Relaxed structures: La3LuTe2SeS

In La3LuTe2SeS, every La atom was replaced by Y, Ce, Gd or Er. Each began in the structure of La3LuTe2SeS, and the atoms and the lattice relaxed within its symmetry.

La3LuTe2SeS (Pm), relaxed in PBEsol (VASP):
{"group": "Pm", "cell": {"a": 7.359, "b": 4.207, "c": 7.538, "beta": 108.8}, "sites": [["La", "1a", 0.752, 0, 0.2828], ["La", "1b", 0.2694, 0.5, 0.2865], ["La", "1b", 0.7307, 0.5, 0.7158], ["Lu", "1a", 0.2486, 0, 0.7105], ["S", "1a", 0.4917, 0, 0.5098], ["Se", "1b", 0.0167, 0.5, 0.5188], ["Te", "1a", 0.009, 0, 0.9923], ["Te", "1b", 0.4818, 0.5, 0.9834]]}

Ce3LuTe2SeS (Pm), held on the lattice of La3LuTe2SeS, spin-polarized, relaxed in PBEsol (VASP):
{"group": "Pm", "cell": {"a": 7.359, "b": 4.207, "c": 7.538, "beta": 108.8}, "sites": [["Ce", "1a", 0.75, 0, 0.284], ["Ce", "1b", 0.2716, 0.5, 0.2873], ["Ce", "1b", 0.7288, 0.5, 0.7126], ["Lu", "1a", 0.2505, 0, 0.712], ["S", "1a", 0.4935, 0, 0.5073], ["Se", "1b", 0.0132, 0.5, 0.5143], ["Te", "1a", 0.0053, 0, 0.9949], ["Te", "1b", 0.4872, 0.5, 0.9877]]}
